Triclinic BiTeSe4 from first principles

The starting structure is a calculated one from the Alexandria database (agm005813590).

We optimised the atoms and lattice with plane-wave rVV10 in our DFT code, keeping the symmetry. We then ran the hybrid HSE06+D3(BJ) (our DFT code) on the result. For comparison we relaxed it with r2SCAN+D3(BJ) (VASP).

Computing times, on virtual CPUs of a shared AMD EPYC server
Method | k-points | One run
rVV10 (our DFT code) | 9×6×6 | 91 s on 1 CPU
r2SCAN-L (VASP) | 9×6×6 | not given
r2SCAN+D3(BJ) (VASP) | 9×6×6 | not given
HSE06+D3(BJ) (our DFT code) | 9×6×6 | 2.9 min on 8 CPUs
HSEsol (our DFT code) | 9×6×6 | 2.9 min on 8 CPUs
One run is the wall time to compute the 6-atom cell from scratch, at fixed geometry with those k-points, plus any analysis of its bands, orbitals and charges, which differs between methods.

The relaxed crystal lies within 0.1 Å of the higher symmetry P2/m. In a test of crystals so near a higher symmetry, about one in twenty had stopped over 1 meV per atom short of its minimum. rVV10: This metal's shear constants change too much with the k-mesh or smearing to give. HSE06+D3(BJ) tends to make a metal's bands too wide and its moments too large, so a GGA is often nearer to measurement. The density of states is a broadened average over interpolated bands, and can be 20% or more from the value at the Fermi level itself. The geometry comes from the rVV10 functional, which tends to make lattice constants too large, by up to about 3%.

The crystal is triclinic (P-1). Its primitive cell in JSON:
{"lattice_angstrom": [[0.0146, -4.0224, 0.0155], [-6.5558, 0.0234, 0.0992], [2.6474, 0.016, -6.5908]], "species": ["Se", "Se", "Se", "Se", "Te", "Bi"], "fractional": [[0.9945, 0.7153, 0.2395], [0.0055, 0.2847, 0.7605], [0.4945, 0.7112, 0.7186], [0.5055, 0.2888, 0.2814], [0.5, 0.0, 0.5], [0.0, 0.0, 0.0]]}

Formation energy (eV/atom): rVV10 gives −0.065, r2SCAN+D3(BJ) gives −0.091
Volume per atom (Å³): rVV10 gives 28.79, r2SCAN+D3(BJ) gives 27.57
Bulk modulus (GPa): rVV10 gives 37
Density of states at E_F (states/eV per atom): rVV10 gives 0.56, HSE06+D3(BJ) gives 0.47, r2SCAN+D3(BJ) gives 0.51
Highest phonon at Γ (cm⁻¹): rVV10 gives 189, r2SCAN+D3(BJ) gives 217

It has no band gap in rVV10, and the states at the Fermi level are mainly Se p. It has none in HSE06+D3(BJ) or HSEsol either.